Relaxed structures: NaLiO

One point defect at a time was put into NaLiO: Li vacancy; Na vacancy; O interstitial. The perfect cell has 24 atoms. Its lattice was held, and the atoms relaxed.

A neutral Li vacancy in NaLiO (P63/mmc), 24-atom cell, spin-polarized, relaxed in PBE (Quantum ESPRESSO):
{"group": "P-6m2", "cell": {"a": 6.67, "c": 6.813}, "sites": [["Li", "1e", "2/3", "1/3", 0], ["Li", "3j", 0.1668, 0.3336, 0], ["Li", "3k", 0.5032, 0.0063, 0.5], ["Na", "2h", "1/3", "2/3", 0.2454], ["Na", "6n", 0.3105, 0.1553, 0.2644], ["O", "1a", 0, 0, 0], ["O", "1f", "2/3", "1/3", 0.5], ["O", "3j", 0.0036, 0.5018, 0], ["O", "3k", 0.1782, 0.3564, 0.5]]}

A neutral Na vacancy in NaLiO (P63/mmc), 24-atom cell, spin-polarized, relaxed in PBE (Quantum ESPRESSO):
{"group": "P-3m1", "cell": {"a": 6.67, "c": 6.813}, "sites": [["Li", "2d", "1/3", "2/3", 0.2497], ["Li", "6i", 0.1505, 0.3011, 0.7238], ["Na", "1a", 0, 0, 0], ["Na", "3e", 0, 0.5, 0], ["Na", "3f", 0, 0.5, 0.5], ["O", "2d", "1/3", "2/3", 0.7218], ["O", "6i", 0.1707, 0.3414, 0.2398]]}

A neutral O interstitial in NaLiO (P63/mmc), 24-atom cell, relaxed in PBE (Quantum ESPRESSO):
25
Lattice="6.6699 0 0 -3.3349 5.7763 0 0 0 6.8135" pbc="T T T"
Na 1.654 2.996 0.037
Na 0.071 5.735 0.037
Na 3.235 5.734 0.037
Li 1.653 0.971 1.635
Li 4.988 1.065 1.635
O -0.028 1.941 1.635
O 3.334 1.941 1.635
Li -0.096 3.812 1.635
Li 3.402 3.812 1.636
O -1.682 4.806 1.635
O 1.653 4.822 1.635
Na 1.652 2.996 3.233
Na 0.071 5.735 3.233
Na 3.234 5.736 3.233
Na 4.989 2.896 3.427
O 1.653 0.971 4.282
O 4.988 0.963 5.042
Li 0.038 1.903 5.043
Li 3.268 1.903 5.041
O -0.008 3.863 5.042
O 3.313 3.863 5.042
Li 1.653 4.822 5.042
Li -1.682 4.883 5.041
O 1.653 0.971 5.801
Na 4.987 2.897 6.656
